Relaxed structures: SnGeS3

In SnGeS3, every Sn atom was replaced by Ni or Pb. Each began in the structure of SnGeS3, and the atoms and the lattice relaxed within its symmetry.

NiGeS3 (P-31m), spin-polarized, relaxed in rev-vdW-DF2 (VASP):
{"group": "P-31m", "cell": {"a": 5.904, "c": 6.13}, "sites": [["Ge", "2e", 0, 0, 0.1963], ["Ni", "2c", "1/3", "2/3", 0], ["S", "6k", 0, 0.3809, 0.2355]]}

PbGeS3 (P-31m), relaxed in r2SCAN+rVV10 (VASP):
{"group": "P-31m", "cell": {"a": 6.549, "c": 6.505}, "sites": [["Ge", "2e", 0, 0, 0.1866], ["Pb", "2c", "1/3", "2/3", 0], ["S", "6k", 0, 0.3239, 0.282]]}

PbGeS3 (P-31m), relaxed in rev-vdW-DF2 (VASP):
{"group": "P-31m", "cell": {"a": 6.587, "c": 6.444}, "sites": [["Ge", "2e", 0, 0, 0.1895], ["Pb", "2c", "1/3", "2/3", 0], ["S", "6k", 0, 0.325, 0.2881]]}

NiGeS3 (P-31m), held on the lattice of SnGeS3, relaxed in r2SCAN+rVV10 (VASP):
{"group": "P-31m", "cell": {"a": 6.389, "c": 6.489}, "sites": [["Ge", "2e", 0, 0, 0.1823], ["Ni", "2c", "1/3", "2/3", 0], ["S", "6k", 0, 0.3667, 0.2069]]}

NiGeS3 (P-31m), held on the lattice of SnGeS3, relaxed in rev-vdW-DF2 (VASP):
{"group": "P-31m", "cell": {"a": 6.434, "c": 6.423}, "sites": [["Ge", "2e", 0, 0, 0.1884], ["Ni", "2c", "1/3", "2/3", 0], ["S", "6k", 0, 0.3749, 0.2052]]}
